Relaxed structures: TbC3O6H3

One point defect at a time was put into TbC3O6H3: H vacancy; O vacancy (2-fold site); O vacancy (3-fold site). The perfect cell has 26 atoms. Its lattice was held, and the atoms relaxed.

TbC3O6H3 (R3m), spin-polarized, relaxed in PBEsol:
{"group": "R3m", "cell": {"a": 10.393, "c": 3.945}, "sites": [["C", "9b", 0.1796, 0.3592, 0.2126], ["H", "9b", 0.0111, 0.5055, 0.1479], ["O", "9b", 0.0702, 0.5351, 0.6484], ["O", "9b", 0.168, 0.084, 0.4937], ["Tb", "3a", 0, 0, 0.9992]]}

A neutral H vacancy in TbC3O6H3 (R3m), 26-atom cell, spin-polarized, relaxed in PBEsol:
25
Lattice="0 6.0006 2.6302 5.1967 3.0003 -2.6302 -5.1967 3.0003 -2.6302" pbc="T T T"
C -2.416 4.642 -3.467
C 2.392 4.62 -3.453
C -0.032 8.772 -3.467
O -1.312 5.234 -3.252
O 1.301 5.249 -3.276
O 0.008 7.52 -3.252
Tb 5.154 3.025 -2.598
O -3.149 4.159 -2.568
O 0.021 9.649 -2.568
O 3.122 4.198 -2.527
C 0.018 2.753 -2.16
C 2.821 7.609 -2.16
C -2.81 7.623 -2.1
Tb 0.046 5.974 -1.336
O -2.007 7.159 -1.297
O 0.005 3.614 -1.246
O 2.069 7.19 -1.246
H -2.654 4.416 -0.588
H 0.045 9.091 -0.588
H -0.1 3.092 0.732
O 1.319 5.239 0.659
O -1.298 5.254 0.673
O -0.003 7.498 0.673
H 2.469 7.541 0.732
H -2.498 7.443 0.755

A neutral O vacancy (3-fold site) in TbC3O6H3 (R3m), 26-atom cell, spin-polarized, relaxed in PBEsol:
25
Lattice="0 6.0006 2.6302 5.1967 3.0003 -2.6302 -5.1967 3.0003 -2.6302" pbc="T T T"
H 1.984 4.855 -4.169
C -2.297 4.567 -3.518
C 0.093 8.707 -3.518
O -1.199 5.196 -3.33
O 0.098 7.441 -3.33
C 2.002 4.845 -3.005
O -3.054 4.154 -2.604
O 3.016 4.259 -2.604
O 0.073 9.569 -2.604
C -0.007 2.731 -2.168
C -2.729 7.576 -2.168
C 2.828 7.642 -2.168
Tb 0.083 5.953 -1.353
O -0.045 3.594 -1.258
O 2.062 7.243 -1.258
O -2 7.155 -1.243
H 2.773 4.4 -0.591
H -2.643 4.467 -0.6
H 0.006 9.057 -0.6
O 1.371 5.209 0.634
H 0.094 3.049 0.686
O -1.268 5.24 0.668
H 2.603 7.394 0.686
O 0.025 7.479 0.668
Tb 0.019 5.99 2.509
